Crystal record: Na2LaSbTe4 (P2/m)

The starting structure is a calculated one from the Alexandria database (agm004833006).

Structure relaxed by r2SCAN in our DFT code. Relaxed separately: the hybrid HSE06 (our DFT code) and PBEsol (our DFT code).

Computing times, on virtual CPUs of a shared AMD EPYC server
Method | k-points | One run
r2SCAN (our DFT code) | 3×6×3 | 56 s on 1 CPU
PBEsol (our DFT code) | 3×6×3 | 32 s on 1 CPU
r2SCAN+D3(BJ)-ATM (our DFT code) | 3×6×3 | 26 s on 1 CPU
TASK (VASP) | 3×6×3 | not given
HSE06 (our DFT code) | 2×4×2 | 69 s on 1 CPU
HSEsol (our DFT code) | 2×4×2 | 83 s on 1 CPU
One run is the wall time to compute the 8-atom cell from scratch, at fixed geometry with those k-points, plus any analysis of its bands, orbitals and charges, which differs between methods. Semilocal runs correct the energies, forces and stresses of HSE06 (our DFT code) and HSEsol (our DFT code) for a coarse k-mesh, and a single run's time leaves them out.

Spin-orbit coupling is left out of the properties listed below, though the crystal holds Sb and Te. The HSE06 k-mesh is coarse, which can put its gap about 0.05 eV off.

Band gap (eV): r2SCAN gives 1.13, HSE06 gives 1.32, PBEsol gives 0.87
Formation energy (eV/atom): r2SCAN gives −1.085, HSE06 gives −1.047, PBEsol gives −0.885
Volume per atom (Å³): r2SCAN gives 33.46, HSE06 gives 33.27, PBEsol gives 32.28
Bulk modulus (GPa): r2SCAN gives 29, HSE06 gives 29, PBEsol gives 30
Harmonic-mean hole mass (m_e): r2SCAN gives 0.35, PBEsol gives 0.32
Shear modulus (GPa): r2SCAN gives 17, HSE06 gives 17, PBEsol gives 16

In r2SCAN the gap is indirect; the valence edge is mainly Te p.

At 0 K, PBEsol finds no imaginary vibration at the zone centre.

The crystal is monoclinic (P2/m). Its primitive cell in JSON:
{"lattice_angstrom": [[7.8838, 0.0, 0.0028], [0.0, 4.5328, 0.0], [-2.615, 0.0, 7.4886]], "species": ["Na", "Na", "Sb", "Te", "Te", "Te", "Te", "La"], "fractional": [[0.0, 0.0, 0.0], [0.5, 0.5, 0.0], [0.5, 0.0, 0.5], [0.258, 0.0, 0.7401], [0.742, 0.0, 0.2599], [0.2662, 0.5, 0.2652], [0.7338, 0.5, 0.7348], [0.0, 0.5, 0.5]]}

Na has 6 Te at 3.22 to 3.34 Å; La has 6 Te at 3.22 to 3.23 Å; Sb has 6 Te at 3.11 to 3.12 Å.